Relaxed structures: CdSnP2

In CdSnP2, one Cd atom in 8 was replaced by Mg or Co. All runs used one cell of 32 atoms, in which the atoms and the lattice relaxed.

Mg substituting for Cd in CdSnP2 (I-42d), 1 in 8, relaxed in HSE06:
{"group": "I-4", "cell": {"a": 8.389, "c": 23.117}, "sites": [["Cd", "2a", 0, 0, 0], ["Cd", "2c", 0, 0.5, 0.25], ["Cd", "2d", 0, 0.5, 0.75], ["Cd", "8g", 0.2479, 0.7506, 0.6245], ["Mg", "2b", 0, 0, 0.5], ["P", "8g", 0.004, 0.2546, 0.0626], ["P", "8g", 0.0041, 0.7541, 0.8128], ["P", "8g", 0.0044, 0.7549, 0.3124], ["P", "8g", 0.0063, 0.2523, 0.5614], ["Sn", "4e", 0, 0, 0.2496], ["Sn", "4f", 0, 0.5, 0], ["Sn", "8g", 0.2499, 0.75, 0.3751]]}

Mg substituting for Cd in CdSnP2 (I-42d), 1 in 8, relaxed in PBEsol:
{"group": "I-4", "cell": {"a": 8.333, "c": 23.062}, "sites": [["Cd", "2a", 0, 0, 0], ["Cd", "2c", 0, 0.5, 0.25], ["Cd", "2d", 0, 0.5, 0.75], ["Cd", "8g", 0.2479, 0.7504, 0.6245], ["Mg", "2b", 0, 0, 0.5], ["P", "8g", 0.0014, 0.2521, 0.0626], ["P", "8g", 0.0014, 0.7519, 0.8127], ["P", "8g", 0.002, 0.7522, 0.3125], ["P", "8g", 0.0041, 0.2512, 0.5619], ["Sn", "4e", 0, 0, 0.2498], ["Sn", "4f", 0, 0.5, 0], ["Sn", "8g", 0.2495, 0.2497, 0.1251]]}

Mg substituting for Cd in CdSnP2 (I-42d), 1 in 8, relaxed in r2SCAN:
{"group": "I-4", "cell": {"a": 8.391, "c": 23.142}, "sites": [["Cd", "2a", 0, 0, 0], ["Cd", "2c", 0, 0.5, 0.25], ["Cd", "2d", 0, 0.5, 0.75], ["Cd", "8g", 0.2478, 0.7504, 0.6245], ["Mg", "2b", 0, 0, 0.5], ["P", "8g", 0.0033, 0.2539, 0.0626], ["P", "8g", 0.0035, 0.7534, 0.8128], ["P", "8g", 0.0037, 0.7541, 0.3124], ["P", "8g", 0.0057, 0.2518, 0.5615], ["Sn", "4e", 0, 0, 0.2497], ["Sn", "4f", 0, 0.5, 0], ["Sn", "8g", 0.2499, 0.7499, 0.3751]]}

Mg substituting for Cd in CdSnP2 (I-42d), 1 in 8, relaxed in r2SCAN+rVV10:
{"group": "I-4", "cell": {"a": 8.359, "c": 23.049}, "sites": [["Cd", "2a", 0, 0, 0], ["Cd", "2c", 0, 0.5, 0.25], ["Cd", "2d", 0, 0.5, 0.75], ["Cd", "8g", 0.2477, 0.7504, 0.6245], ["Mg", "2b", 0, 0, 0.5], ["P", "8g", 0.0029, 0.2536, 0.0627], ["P", "8g", 0.0031, 0.7531, 0.8128], ["P", "8g", 0.0034, 0.7538, 0.3124], ["P", "8g", 0.0055, 0.2515, 0.5615], ["Sn", "4e", 0, 0, 0.2497], ["Sn", "4f", 0, 0.5, 0], ["Sn", "8g", 0.2498, 0.25, 0.125]]}

Co substituting for Cd in CdSnP2 (I-42d), 1 in 8, spin-polarized, relaxed in HSE06:
{"group": "I-4", "cell": {"a": 8.336, "c": 23.085}, "sites": [["Cd", "2a", 0, 0, 0], ["Cd", "2c", 0, 0.5, 0.25], ["Cd", "2d", 0, 0.5, 0.75], ["Cd", "8g", 0.2445, 0.7525, 0.6234], ["Co", "2b", 0, 0, 0.5], ["P", "8g", 0.0033, 0.7561, 0.3117], ["P", "8g", 0.0039, 0.2545, 0.063], ["P", "8g", 0.0045, 0.7512, 0.8145], ["P", "8g", 0.0058, 0.241, 0.5576], ["Sn", "4e", 0, 0, 0.2476], ["Sn", "4f", 0, 0.5, 0.0005], ["Sn", "8g", 0.2464, 0.7532, 0.376]]}

Co substituting for Cd in CdSnP2 (I-42d), 1 in 8, spin-polarized, relaxed in PBEsol (doubtful):
{"group": "I-4", "cell": {"a": 8.25, "c": 22.835}, "sites": [["Cd", "2a", 0, 0, 0], ["Cd", "2c", 0, 0.5, 0.25], ["Cd", "2d", 0, 0.5, 0.75], ["Cd", "8g", 0.2436, 0.7545, 0.6225], ["Co", "2b", 0, 0, 0.5], ["P", "8g", 0.0002, 0.7557, 0.311], ["P", "8g", 0.0021, 0.2538, 0.0626], ["P", "8g", 0.003, 0.7821, 0.5516], ["P", "8g", 0.0039, 0.7446, 0.817], ["Sn", "4e", 0, 0, 0.2448], ["Sn", "4f", 0, 0.5, 0.5016], ["Sn", "8g", 0.2405, 0.241, 0.6214]]}

Co substituting for Cd in CdSnP2 (I-42d), 1 in 8, spin-polarized, relaxed in r2SCAN:
{"group": "I-4", "cell": {"a": 8.318, "c": 23.096}, "sites": [["Cd", "2a", 0, 0, 0], ["Cd", "2c", 0, 0.5, 0.25], ["Cd", "2d", 0, 0.5, 0.75], ["Cd", "8g", 0.2433, 0.7534, 0.6229], ["Co", "2b", 0, 0, 0.5], ["P", "8g", 0.0021, 0.7559, 0.3113], ["P", "8g", 0.0035, 0.254, 0.0632], ["P", "8g", 0.0038, 0.7493, 0.8152], ["P", "8g", 0.0048, 0.2347, 0.5561], ["Sn", "4e", 0, 0, 0.2468], ["Sn", "4f", 0, 0.5, 0.0005], ["Sn", "8g", 0.2449, 0.7547, 0.3764]]}

Co substituting for Cd in CdSnP2 (I-42d), 1 in 8, spin-polarized, relaxed in r2SCAN+rVV10:
{"group": "I-4", "cell": {"a": 8.285, "c": 23.005}, "sites": [["Cd", "2a", 0, 0, 0], ["Cd", "2c", 0, 0.5, 0.25], ["Cd", "2d", 0, 0.5, 0.75], ["Cd", "8g", 0.2431, 0.7536, 0.6229], ["Co", "2b", 0, 0, 0.5], ["P", "8g", 0.0017, 0.7558, 0.3113], ["P", "8g", 0.0031, 0.2538, 0.0632], ["P", "8g", 0.0035, 0.7488, 0.8153], ["P", "8g", 0.0046, 0.234, 0.5559], ["Sn", "4e", 0, 0, 0.2466], ["Sn", "4f", 0, 0.5, 0.0004], ["Sn", "8g", 0.2448, 0.7548, 0.3764]]}
